Hexagonal PtCu5 from first principles

This crystal was derived from CoNi5 (P-6m2) by replacing Co by Pt, then replacing Ni by Cu.

Our DFT code relaxed the cell in PBEsol, with our DFT code's soft PAW datasets, plane waves to 420 eV, Gaussian smearing of 0.1 eV. A copy was also relaxed with the hybrid HSE06 (our DFT code), the machine-learned potential SevenNet-0 and the hybrid HSE12s (our DFT code).

Computing times, on virtual CPUs of a shared AMD EPYC server
Method | k-points | One run
PBEsol (our DFT code) | 16×16×3 | 34 s on 1 CPU
r2SCAN (our DFT code) | 16×16×3 | 38 s on 1 CPU
r2SCAN+SOC (VASP) | 16×16×3 | not given
OFR2 (VASP) | 16×16×3 | not given
HSE06 (our DFT code) | 13×13×3 | 43 s on 6 CPUs
HSE12s (our DFT code) | 13×13×3 | 38 s on 6 CPUs
SevenNet-0 | n/a | under 1 s on 1 CPU
One run is the wall time to compute the 6-atom cell from scratch, at fixed geometry with those k-points, plus any analysis of its bands, orbitals and charges, which differs between methods.

HSE06 tends to make a metal's bands too wide and its moments too large, so a GGA is often nearer to measurement. HSE12s tends to make a metal's bands too wide and its moments too large, so a GGA is often nearer to measurement. HSE12s is a refit of the screened hybrid HSE06, with more exact exchange of half the range. The density of states is a broadened average over interpolated bands, and can be 20% or more from the value at the Fermi level itself.

Hexagonal, P-6m2 (No. 187), with a = 2.608 Å, c = 12.431 Å
Pt 1e (2/3, 1/3, 0)
Cu 1b (0, 0, 1/2), 2i (2/3, 1/3, 0.3384), 2g (0, 0, 0.1775)

Property | PBEsol | HSE06 | SevenNet-0 | HSE12s
Formation energy (eV/atom) | −0.011 | −0.058 | −0.027 | n/a
Volume per atom (Å³) | 12.21 | 12.76 | 12.81 | 12.87
Bulk modulus (GPa) | 186 | n/a | 151 | n/a
Density of states at E_F (states/eV per atom) | 0.34 | 0.24 | n/a | 0.23
Shear modulus (GPa) | 70 | n/a | 45 | n/a
Debye temperature from elasticity (K) | 357 | n/a | 289 | n/a
Highest phonon at Γ (cm⁻¹) | 259 | 225 | 241 | 217

It has no band gap in PBEsol. It has none in HSE06 or HSE12s either.

At 0 K, PBEsol finds no imaginary vibration at the zone centre.